Computed properties of GeSi7C8 (P-4m2)

GeSi7C8 was derived from SnSi7C8 (P-4m2; itself made from SiC by substitution) by replacing Sn by Ge.

How was it computed?
r2SCAN: meta-GGA DFT (our DFT code), gave the structure
HSE06: hybrid DFT (VASP), at the r2SCAN geometry

Computing times, on virtual CPUs of a shared AMD EPYC server
Method | k-points | One run
r2SCAN (our DFT code) | 8×8×2 | 53 s on 1 CPU
TASK (GPAW) | 8×8×2 | not given
HSE06 (VASP) | 5×5×1 | not given
DD-RSH-CAM (VASP) | 5×5×1 | not given
One run is the wall time to compute the 16-atom cell from scratch, at fixed geometry with those k-points, plus any analysis of its bands, orbitals and charges, which differs between methods. One run of DD-RSH-CAM (VASP) leaves out the run for its permittivity.

The formation energy's elemental references include diamond-cubic C. For the thermal conductivity, force constants were fitted to randomly displaced supercells, with k-meshes of their own, for the phonons' Boltzmann equation with three-phonon, four-phonon and isotope scattering. The crystal is perfect, ordered and at its 0 K volume, and conduction and scattering by electrons are left out. With r2SCAN or PBEsol, half of about 90 measured crystals came within a fifth and nine in ten within a factor of 2, not counting the softest and most anharmonic, for which no value is given. A random alloy can conduct several times less than an ordered one, and tens of times less if its masses differ widely. A learned potential lacks long-range dipole forces, and is typically 10 to 25% from DFT.

Where are the atoms?
The crystal is tetragonal (P-4m2). Its primitive cell in POSCAR format:
GeSi7C8
1.0
3.0995 0 0
0 3.0995 0
0 0 17.5243
C Si Ge
8 7 1
Direct
0.5 0 0.9381
0 0.5 0.8143
0.5 0 0.6905
0 0.5 0.5677
0.5 0 0.4323
0 0.5 0.3095
0.5 0 0.1857
0 0.5 0.0619
0 0 0.7524
0.5 0.5 0.6287
0.5 0.5 0.3713
0 0 0.2476
0.5 0.5 0.1238
0 0 0
0.5 0.5 0.8762
0 0 0.5

What does the calculation predict?
Property | r2SCAN | HSE06
Band gap (eV) | 1.68 | 2.22
Formation energy (eV/atom) | −0.267 | n/a
Volume per atom (Å³) | 10.52 | n/a
Mean lattice thermal conductivity at 300 K (W/(m K)) | 222 | n/a

In r2SCAN the gap is direct; the valence edge is mainly C p; the conduction edge is mainly Si p and C s. The tight-binding model GFN1-xTB disagrees on the volume per atom, giving 11.39 Å³.

What is known of its stability?
At 0 K, r2SCAN finds no imaginary vibration at the zone centre.